Trigonal Ni2CoAl3 from first principles

This crystal was modelled from Ni2AgAl3 (P3m1; itself made from Al by substitution) by replacing Ag by Co.

How was it computed?
Our DFT code relaxed the cell in r2SCAN, with our DFT code's soft PAW datasets, plane waves to 500 eV, Gaussian smearing of 0.1 eV. A copy was also relaxed with the hybrid HSE06 (our DFT code), PBEsol (our DFT code) and the machine-learned potential MACE-MPA-0.

Computing times, on virtual CPUs of a shared AMD EPYC server
Method | k-points | One run
r2SCAN (our DFT code) | 16×16×3 | 1.9 min on 1 CPU
PBEsol (our DFT code) | 16×16×3 | 62 s on 1 CPU
r2SCAN+SOC (VASP) | 16×16×3 | not given
r2SCAN+rVV10 (our DFT code) | 16×16×3 | 78 s on 1 CPU
mBEEF (VASP) | 16×16×3 | not given
HSE06 (our DFT code) | 13×13×3 | 72 s on 8 CPUs
HSE03 (our DFT code) | 13×13×3 | 68 s on 8 CPUs
RPA@PBEsol (VASP) | n/a | not given
MACE-MPA-0 | n/a | under 1 s on 1 CPU
PBEsol+DMFT (w2dynamics) | 22×22×4 | not given
One run is the wall time to compute the 6-atom cell from scratch, at fixed geometry with those k-points, plus any analysis of its bands, orbitals and charges, which differs between methods. The RPA's time for a cell covers about twenty starts of its program, on the primitive cell and several k-meshes, which count as one run. DMFT's k-points and times are for primitive cells, which can have fewer atoms, and one run covers its bands and all the iterations of its loop.

r2SCAN tends to overstate a metal's moments. HSE06 tends to make a metal's bands too wide and its moments too large, so a GGA is often nearer to measurement. The density of states is a broadened average over interpolated bands, and can be 20% or more from the value at the Fermi level itself. The spins were started parallel, and another order may lie lower.

Where are the atoms?
The crystal is trigonal (P3m1). Its primitive cell in POSCAR format:
Ni2CoAl3
1.0
2.6966 0 0
-1.3483 2.3353 0
0 0 11.9905
Al Ni Co
3 2 1
Direct
0 0 0.9999
0 0 0.4848
0.3333 0.6667 0.6815
0.6667 0.3333 0.3278
0.6667 0.3333 0.8396
0.3333 0.6667 0.1663

What does the calculation predict?
Property | r2SCAN | HSE06 | PBEsol | MACE-MPA-0
Formation energy (eV/atom) | −0.188 | −0.261 | −0.197 | −0.218
Spin moment per atom (μB) | 0.30 | 0.37 | 0.24 | n/a
Volume per atom (Å³) | 12.58 | 13.02 | 12.43 | 12.79
Bulk modulus (GPa) | 140 | n/a | 145 | 136
Density of states at E_F (states/eV per atom) | 0.60 | 0.30 | 0.73 | n/a
Shear modulus (GPa) | 68 | n/a | 68 | 53

It has no band gap in r2SCAN, and the states at the Fermi level are mainly Ni d and Co d. It has none in HSE06 or HSE03 either. Dynamical mean-field theory (PBEsol+DMFT in w2dynamics; U = 7.3 eV and J = 0.88 eV on Co d; U = 8.5 eV and J = 0.93 eV on Ni d) describes the paramagnet at 600 K. Such results depend on U and J. The paramagnet is a Fermi liquid. It has a mass enhancement of 2.0 and unscreened d moments of up to 0.8 μB.

What is known of its stability?
At 0 K, PBEsol finds no imaginary vibration at the zone centre. The RPA's numerical error is about 5 meV per atom in a crystal with a clear gap and 15 in one without (40 in a magnetic metal), or at times three times that, so it doesn't resolve smaller differences. Its formation energies count from magnetic elements whose own energies can be 0.1 to 0.2 eV per atom off. In RPA@PBEsol (VASP), at the r2SCAN geometry and so with some strain energy, this crystal's formation energy from the elements is −0.176 eV/atom.